Crystal record: BaCa2Co6O12 (P-6)

The starting structure is that of BaCa2In6O12 (P3), with In replaced by Co.

VASP relaxed the atoms and the lattice in PBE+U, with PBE PAW potentials (O, Ca_pv, Co, Ba_sv_GW), a 520 eV cutoff, Gaussian smearing of 0.05 eV, U = 3.32 eV on Co d and 3×3×8 k-points along the computed cell's own vectors. r2SCAN was run once at that geometry, with no U, from the same starting spins. The spins are collinear and spin–orbit coupling is left out, so no moment has an orbital part. An atom's moment is the part within a sphere round it, so the atoms' moments needn't add up to the cell's. In a test, such moments on V to Ni lay typically 0.2 to 0.4 μB from measured ordered moments. In a test, a search of spin orders like the one below ended with antiparallel spins for three in four known antiferromagnets, and with parallel ones for seven in eight ferromagnets.

Computing times, on virtual CPUs of a shared Intel Xeon server
Method | k-points | Work | Runs | Total CPU time
PBE+U (VASP) | 3×3×8 | 1 cell of 21 atoms, relaxed | 16 | 7 h
r2SCAN (VASP) | 3×3×8 | 1 cell of 21 atoms, fixed geometry | 1 | 60 min
A total includes any relaxation, mostly from another method's geometry, and further runs for band edges, spin states, other properties or references, whose cells and meshes can differ.

The PBE+U formation energy is against the pure elements, each relaxed by the same method but with no U on Co. It includes the fitted corrections of Wang et al. (2021) that the Materials Project uses: −0.687 eV for each O and −1.638 eV for each Co. In a test on known compounds, such values lay typically 0.05 eV per atom from measured enthalpies, and over 0.18 in one case of ten. It doesn't show whether the crystal is stable against other compounds.

Net spin moment of the 21-atom cell: PBE+U gives 0.00 μB, r2SCAN gives 0.00 μB
Formation energy: PBE+U gives −1.811 eV/atom
Volume: PBE+U gives 11.11 Å³ per atom

In PBE+U the state given has antiparallel spins that cancel, and a gap at the computed k-points. Its spins started with sizes of 4 μB on Co. The crystal was first relaxed from a start with parallel spins, and two other patterns of signs were then tried at that geometry. The lower lay 143 meV per atom of Co below the first state, so it was relaxed in its turn and is the one given. The first had parallel spins, with a net moment of 24.00 μB for this cell. An order that wasn't tried may lie lower. The same was done from low starting moments on Co, which ended 2 meV per atom higher, with no moment on Co. The relaxation kept the symmetry of the atoms and their starting spins. Any distortions of under 0.02 Å were then averaged out. The crystal started in the space group P3 and ended in P-6. That change may belong to this one state at 0 K, and need not be seen in a sample.

The crystal is hexagonal (P-6). Its 21-atom cell in extended XYZ format, in Å:
21
Lattice="9.2236 0 0 -4.6118 7.9878 0 0 0 3.1672" pbc="T T T"
O 1.329 4.257 2.359
O 0.261 7.011 2.359
O -1.59 4.708 2.359
O 3.259 3.747 0.776
O 4.349 0.949 0.776
O 6.227 3.292 0.776
O 2.128 1.551 2.359
O 6.816 1.067 2.359
O 4.891 5.37 2.359
O 2.658 6.561 0.776
O -2.4 7.009 0.776
O -0.259 2.405 0.776
Ca 4.612 2.663 2.359
Ca 0 5.325 0.776
Co 7.577 2.824 2.359
Co 2.989 5.15 2.359
Co 3.269 0.014 2.359
Co 6.217 5.187 0.776
Co 1.623 2.791 0.776
Co 5.995 0.01 0.776
Ba 0 0 2.359

Spin moments in μB, in the same order of atoms:
PBE+U: 0.07 0.07 0.07 −0.04 −0.04 −0.04 −0.02 −0.02 −0.02 −0.02 −0.02 −0.02 0.01 0.00 2.98 2.98 2.98 −2.98 −2.98 −2.98 0.00
r2SCAN: 0.11 0.11 0.11 −0.07 −0.07 −0.07 0.00 0.00 0.00 −0.04 −0.04 −0.04 0.01 0.00 2.88 2.88 2.88 −2.88 −2.88 −2.88 0.00